Relaxed structures: ZrNb2MoS8

One point defect at a time was put into ZrNb2MoS8: S vacancy (site 4 of 4); H interstitial. The perfect cell has 24 atoms. Its lattice was held, and the atoms relaxed.

ZrNb2MoS8 (Imm2), spin-polarized, relaxed in rVV10:
{"group": "Imm2", "cell": {"a": 3.379, "b": 24.475, "c": 5.909}, "sites": [["Mo", "2b", 0, 0.5, 0.3342], ["Nb", "4d", 0, 0.2502, 0.6667], ["S", "4d", 0, 0.0631, 0.6833], ["S", "4d", 0, 0.1858, 0.3348], ["S", "4d", 0, 0.3141, 0.3338], ["S", "4d", 0, 0.4341, 0.6523], ["Zr", "2a", 0, 0, 0.324]]}

A neutral S vacancy (site 4 of 4) in ZrNb2MoS8 (Imm2), 24-atom cell, spin-polarized, relaxed in rVV10:
23
Lattice="6.759 0 0 -3.3795 0 -5.9089 1.6897 12.2373 2.9544" pbc="T T T"
S 0.01 1.563 -4.046
S 3.366 1.563 -4.045
Nb 3.389 6.11 -3.964
Nb -0.006 6.109 -3.946
S 0.006 4.539 -1.985
S 3.376 4.555 -1.981
S 0.002 7.681 -1.986
S 3.38 7.662 -1.977
Mo 3.378 12.206 -1.97
Mo -0.002 12.227 -1.782
S 1.714 10.63 -1.05
Nb 1.675 6.108 -0.975
Nb 5.087 6.106 -0.985
S 5.042 10.63 -1.05
S 5.068 1.615 -0.893
Zr 1.562 12.206 0.939
Zr 5.193 12.206 0.939
S 1.694 4.533 0.975
S 5.068 4.541 0.978
S 1.696 7.683 0.974
S 5.066 7.673 0.975
S 6.758 10.568 2.033
S 3.378 10.994 2.087

A neutral H interstitial in ZrNb2MoS8 (Imm2), 24-atom cell, spin-polarized, relaxed in rVV10:
25
Lattice="6.759 0 0 -3.3795 0 -5.9089 1.6897 12.2373 2.9544" pbc="T T T"
Mo -1.629 0.004 -4.972
Mo 1.75 0.002 -4.971
S 0.061 1.546 -4.076
S 3.442 1.547 -4.077
Nb 0.106 6.121 -3.959
Nb 3.42 6.121 -3.959
H 1.763 6.12 -2.992
Zr 0.062 -0.001 -1.953
Zr 3.44 0.001 -1.953
S 0.037 4.521 -1.996
S 3.489 4.52 -1.996
S 0.035 7.712 -1.988
S 3.491 7.712 -1.988
Nb 1.763 6.115 -1.067
S 1.751 10.695 -1.125
S 5.131 10.698 -1.124
Nb 5.142 6.113 -1.024
S 1.751 1.616 -0.942
S 5.132 1.612 -0.941
S 5.142 4.525 0.902
S 1.763 4.571 0.942
S 1.763 7.667 0.936
S 5.142 7.712 0.899
S 3.441 10.623 2.014
S 6.82 10.623 2.014
